Relaxed structures: HfSnS4

Films of HfSnS4 with (110) faces were cut to different thicknesses. Each has the bulk's composition, and bare surfaces. Indices refer to the conventional cell of the ordered crystal (Imma). On the cubic axes of the simpler crystal in which Sn and Hf aren't told apart, (110) is of the type {100}. The in-plane lattice was held at the bulk's, and all atoms relaxed.

HfSnS4 (Imma), relaxed in PBEsol (VASP):
{"group": "Imma", "cell": {"a": 7.199, "b": 7.296, "c": 10.404}, "sites": [["Hf", "4c", 0.25, 0.25, 0.25], ["S", "8h", 0, 0.0071, 0.2519], ["S", "8i", 0.2483, 0.25, 0.0027], ["Sn", "4a", 0, 0, 0]]}

The (110) surface of HfSnS4 (Imma), 5.1 Å film, relaxed in PBEsol (VASP):
12
Lattice="7.3011 -0.007 0 -0.0998 7.3004 0 0 0 15.6413" pbc="T T F"
S 1.458 5.208 6.076
S 1.786 1.48 6.448
S 5.666 1.779 6.364
S 5.26 5.639 6.654
Sn 6.93 3.89 6.809
Hf -0.031 7.043 6.838
Hf 1.952 1.65 8.803
Sn 5.094 2.03 8.833
S 3.324 3.678 8.987
S 0.137 7.212 9.194
S 7.188 3.321 9.277
S 3.806 0.184 9.566

The (110) surface of HfSnS4 (Imma), 7.7 Å film, relaxed in PBEsol (VASP):
18
Lattice="7.3011 -0.007 0 -0.0998 7.3004 0 0 0 18.2063" pbc="T T F"
S 1.383 5.265 6.157
S 5.213 5.82 6.4
S 5.563 1.817 6.462
S 1.704 1.635 6.639
Sn 6.749 3.985 6.784
Hf -0.037 7.174 6.782
S 3.496 3.597 8.997
S 3.518 7.253 9.009
Hf 1.736 1.759 9.103
Sn 5.387 1.755 9.103
S 7.156 3.558 9.197
S 7.178 7.213 9.209
Hf 3.41 3.644 11.424
Sn 3.925 6.825 11.423
S 1.769 1.882 11.567
S 5.211 1.694 11.744
S 5.461 4.99 11.806
S 1.99 5.553 12.05

The (110) surface of HfSnS4 (Imma), 10.3 Å film, relaxed in PBEsol (VASP):
24
Lattice="7.3011 -0.007 0 -0.0998 7.3004 0 0 0 20.7712" pbc="T T F"
S 1.358 5.214 6.097
S 5.617 1.81 6.464
S 5.205 5.827 6.491
S 1.815 1.569 6.564
Hf -0.006 7.162 6.75
Sn 6.738 3.997 6.85
Hf 1.894 1.78 8.968
Sn 5.434 1.649 9.111
S -0.013 7.205 9.149
S 3.528 7.175 9.117
S 3.626 3.527 9.186
S 7.243 3.467 9.225
S 1.777 5.333 11.546
S 1.771 1.649 11.586
S 5.348 5.234 11.622
S 5.423 1.693 11.654
Sn 3.573 7.165 11.66
Hf 3.496 3.402 11.803
Sn 1.241 5.831 13.921
Hf 5.391 5.227 14.021
S 3.706 3.485 14.207
S 6.792 0.033 14.28
S 3.413 6.98 14.307
S 0.055 3.895 14.674
